Relaxed structures: SnPtS4

One point defect at a time was put into strained SnPtS4: S vacancy (next to 2 Pt and 1 Sn); S-on-Pt antisite. The perfect cell has 24 atoms. Its lattice was held, and the atoms relaxed.

SnPtS4 (P2/m), under -2.25% of biaxial strain in the (001) plane ({10-10} on the underlying hexagonal axes), relaxed in PBE+D3(BJ) (VASP):
{"group": "P2/m", "cell": {"a": 5.181, "b": 3.547, "c": 6.316, "beta": 91.6}, "sites": [["Pt", "1a", 0, 0, 0], ["S", "2m", 0.2713, 0, 0.3149], ["S", "2n", 0.2486, 0.5, 0.8548], ["Sn", "1f", 0, 0.5, 0.5]]}

A neutral S vacancy (next to 2 Pt and 1 Sn) in SnPtS4 (P2/m), under -2.25% of biaxial strain in the (001) plane ({10-10} on the underlying hexagonal axes), 24-atom cell, relaxed in PBE+D3(BJ) (VASP):
23
Lattice="-5.0515 0 -6.2768 5.3105 0 -6.3529 -5.181 -7.0936 0.0381" pbc="T T T"
S -1.06 -1.742 -11.658
S -3.568 -7.057 -10.597
S -3.568 -3.584 -10.597
Sn -5.15 -5.32 -9.58
Sn 0.233 -1.775 -9.456
S -1.241 -3.528 -8.285
S -6.343 -7.042 -8.226
S -3.728 -1.8 -7.185
S 1.453 -1.747 -7.223
Pt 0.122 -3.529 -6.319
Pt -5.059 -0.018 -6.281
Pt -5.043 -7.051 -6.244
Pt -5.043 -3.589 -6.244
S -1.268 -5.32 -5.509
S -6.305 -5.32 -5.37
S -1.19 -1.804 -5.344
S -3.677 -7.071 -4.325
S -3.677 -3.569 -4.325
Sn -5.124 -5.32 -3.107
Sn 0.104 -1.772 -3.141
S -1.37 -0.018 -1.97
S -1.291 -3.599 -1.949
S -3.886 -5.32 -0.884

A neutral S-on-Pt antisite in SnPtS4 (P2/m), under -2.25% of biaxial strain in the (001) plane ({10-10} on the underlying hexagonal axes), 24-atom cell, relaxed in PBE+D3(BJ) (VASP):
{"group": "C2/m", "cell": {"a": 10.362, "b": 14.187, "c": 8.057, "beta": 128.41}, "sites": [["Pt", "2b", 0, 0.5, 0], ["Pt", "4g", 0, 0.2455, 0], ["S", "2a", 0, 0, 0], ["S", "4i", 0.0026, 0, 0.3704], ["S", "4i", 0.0335, 0.5, 0.3213], ["S", "8j", 0.0203, 0.2503, 0.3128], ["S", "8j", 0.1926, 0.3717, 0.1351], ["S", "8j", 0.2033, 0.1219, 0.1594], ["Sn", "8j", 0.2435, 0.126, 0.502]]}
